Crystal record: EuCuP2 (Pnma)

The starting structure is that of ErCuP2 (Pnma), with Er replaced by Eu.

VASP relaxed the atoms and the lattice in PBE+U, with PBE PAW potentials (P, Cu, Eu), a 520 eV cutoff, Gaussian smearing of 0.1 eV, U = 6 eV on Eu f and 1×7×7 k-points along the computed cell's own vectors. The spins are collinear and spin–orbit coupling is left out, so no moment has an orbital part. An atom's moment is the part within a sphere round it, so the atoms' moments needn't add up to the cell's. In a test, a search of spin orders like the one below ended with antiparallel spins for three in four known antiferromagnets, and with parallel ones for seven in eight ferromagnets.

Computing times, on virtual CPUs of a shared Intel Xeon server
Method | k-points | Work | Runs | Total CPU time
PBE+U (VASP) | 1×7×7 | 1 cell of 16 atoms, relaxed | 8 | 20 h
A total includes any relaxation, mostly from another method's geometry, and further runs for band edges, spin states, other properties or references, whose cells and meshes can differ.

The PBE+U formation energy is against the pure elements, each relaxed by the same method, and has no fitted corrections. In a test on known compounds, such values lay typically 0.05 eV per atom from measured enthalpies, and over 0.18 in one case of ten. It doesn't show whether the crystal is stable against other compounds.

The crystal is orthorhombic (Pnma). Its 16-atom cell in extended XYZ format, in Å:
16
Lattice="20.9885 0 0 0 3.7523 0 0 0 3.9286" pbc="T T T"
P 10.549 2.814 3.242
P 0.055 2.814 2.651
P 10.44 0.938 0.686
P 20.934 0.938 1.278
P 3.858 0.938 2.74
P 6.636 2.814 0.776
P 17.13 2.814 1.188
P 14.352 0.938 3.153
Cu 5.221 0.938 0.778
Cu 15.767 2.814 3.151
Cu 15.716 0.938 1.187
Cu 5.273 2.814 2.742
Eu 8.027 0.938 2.741
Eu 18.521 0.938 3.152
Eu 12.962 2.814 1.188
Eu 2.467 2.814 0.777

Spin moments in μB, in the same order of atoms:
PBE+U: 0.00 0.00 0.00 0.00 0.03 −0.03 −0.03 0.03 0.00 0.00 0.00 0.00 6.68 6.68 −6.68 −6.68

Property | Method and value
Net spin moment of the 16-atom cell | PBE+U gives 0.00 μB
Formation energy | PBE+U gives −0.634 eV/atom
Volume | PBE+U gives 19.34 Å³ per atom

In PBE+U the state given has antiparallel spins that cancel, and no gap or one of under 0.1 eV. Its spins started with sizes of 7 μB on Eu. The crystal was first relaxed from a start with parallel spins, and two other patterns of signs were then tried at that geometry. The lower lay 4 meV per atom of Eu below the first state, so it was relaxed in its turn and is the one given. The first had parallel spins, with a net moment of 27.32 μB for this cell. So small a difference leaves the true order open. The relaxation kept the symmetry of the atoms and their starting spins. Any distortions of under 0.02 Å were then averaged out.